Magnetic moments of Ni2PO5 (I41/amd)

The starting structure is Materials Project mp-755058.

Method
VASP relaxed the atoms and the lattice in PBE+U, with PBE PAW potentials (O, P, Ni_pv), a 520 eV cutoff, Gaussian smearing of 0.05 eV, U = 6.2 eV on Ni d and 5×5×5 k-points along the computed cell's own vectors. r2SCAN was run once at that geometry, with no U, from the same starting spins. The spins are collinear and spin–orbit coupling is left out, so no moment has an orbital part. An atom's moment is the part within a sphere round it, so the atoms' moments needn't add up to the cell's. In a test, such moments on V to Ni lay typically 0.2 to 0.4 μB from measured ordered moments. In a test, a search of spin orders like the one below ended with antiparallel spins for three in four known antiferromagnets, and with parallel ones for seven in eight ferromagnets.

Computing times, on virtual CPUs of a shared Intel Xeon server
Method | k-points | Work | Runs | Total CPU time
PBE+U (VASP) | 5×5×5 | 1 cell of 16 atoms, relaxed | 10 | 2.7 h
r2SCAN (VASP) | 5×5×5 | 1 cell of 16 atoms, fixed geometry | 1 | 24 min
A total includes any relaxation, mostly from another method's geometry, and further runs for band edges, spin states, other properties or references, whose cells and meshes can differ.

In a metal, r2SCAN tends to overstate moments. The PBE+U formation energy is against the pure elements, each relaxed by the same method but with no U on Ni. It includes the fitted corrections of Wang et al. (2021) that the Materials Project uses: −0.687 eV for each O and −2.541 eV for each Ni. In a test on known compounds, such values lay typically 0.05 eV per atom from measured enthalpies, and over 0.18 in one case of ten. It doesn't show whether the crystal is stable against other compounds.

Structure
The crystal is tetragonal, I41/amd (No. 141, origin choice 1), with a = 5.359 Å, c = 12.077 Å. These and the sites are of the conventional cell, and the computed one has 16 atoms.

Element | Site | Position | Spin moment in PBE+U (μB) | Spin moment in r2SCAN (μB)
O | 16h | 0.2565, 0, 0.1813 | 0.00 | 0.06
O | 4a | 0, 0, 0 | −0.26 | −0.07
P | 4b | 0, 0, 1/2 | 0.02 | 0.02
Ni | 8c | 0, 1/4, 0.1250 | 1.64 | 1.39

Results
Net spin moment of the 16-atom cell: PBE+U gives 6.00 μB, r2SCAN gives 6.00 μB
Formation energy: PBE+U gives −1.860 eV/atom
Volume: PBE+U gives 10.84 Å³ per atom

In PBE+U the state given has parallel spins, and no gap or one of under 0.1 eV. Its spins started with sizes of 3 μB on Ni. The crystal was first relaxed from a start with parallel spins, and two other patterns of signs were then tried at that geometry. The first state is the one given. The nearest other had antiparallel spins that cancel, and lay 38 meV per atom of Ni above it. An order that wasn't tried may lie lower. The relaxation kept the symmetry of the atoms and their starting spins. Any distortions of under 0.02 Å were then averaged out.